Crystal record: Bi3S3Te2 (I4/mmm)

This crystal was derived from Bi3S3O2 (I4/mmm) by replacing O by Te.

VASP relaxed the cell in rev-vdW-DF2, with PBE PAW potentials (S, Te, Bi_d), a 520 eV cutoff, Gaussian smearing of 0.1 eV. A copy was also relaxed with r2SCAN+D3(BJ) (VASP).

Computing times, on virtual CPUs of a shared Intel Xeon server
Method | k-points | One run
rev-vdW-DF2 (VASP) | 7×7×7 | 3.5 min on 16 CPUs
r2SCAN+D3(BJ) (VASP) | 7×7×7 | 3.1 min on 16 CPUs
r2SCAN-L (VASP) | 7×7×7 | 5.6 min on 12 CPUs
HSE06+D3(BJ) (VASP) | 4×4×4 | 1.8 h on 16 CPUs
One run is the wall time to compute the 16-atom cell from scratch, at fixed geometry with those k-points, plus any analysis of its bands, orbitals and charges, which differs between methods.

An atom moved by 1.7 Å as the cell relaxed, so its bonds may not be those that it was built with. A machine-learned potential finds that this structure, once disturbed, distorts and gains at least 84 meV per atom. The formation energy's elemental references include the S8 molecule. The density of states is a broadened average over interpolated bands, and can be 20% or more from the value at the Fermi level itself.

The crystal is tetragonal (I4/mmm). Its primitive cell in extended XYZ format, in Å:
16
Lattice="0 -4.2931 0 -4.2931 0 0 2.1465 -2.1465 -23.4352" pbc="T T T"
Te -2.147 -4.293 -18.955
Te 0 -2.147 -4.48
Te 0 -2.147 -18.955
Te -2.147 -4.293 -4.48
S -2.147 -2.147 -15.829
S 0 -4.293 -7.606
S -2.147 -2.147 -10.035
S 0 -4.293 -13.401
S -2.147 -2.147 -1.067
S 0 -4.293 -22.368
Bi -2.147 -2.147 -21.946
Bi 0 -4.293 -1.489
Bi -2.147 -2.147 -13.222
Bi 0 -4.293 -10.214
Bi -2.147 -2.147 -7.163
Bi 0 -4.293 -16.272

Property | rev-vdW-DF2 | r2SCAN+D3(BJ)
Formation energy (eV/atom) | −0.129 | −0.088
Volume per atom (Å³) | 27.00 | 26.75
Density of states within 0.4 eV of E_F (states/eV per atom) | 0.50 | 0.46

It has no band gap in rev-vdW-DF2, and the states at the Fermi level are mainly Bi p.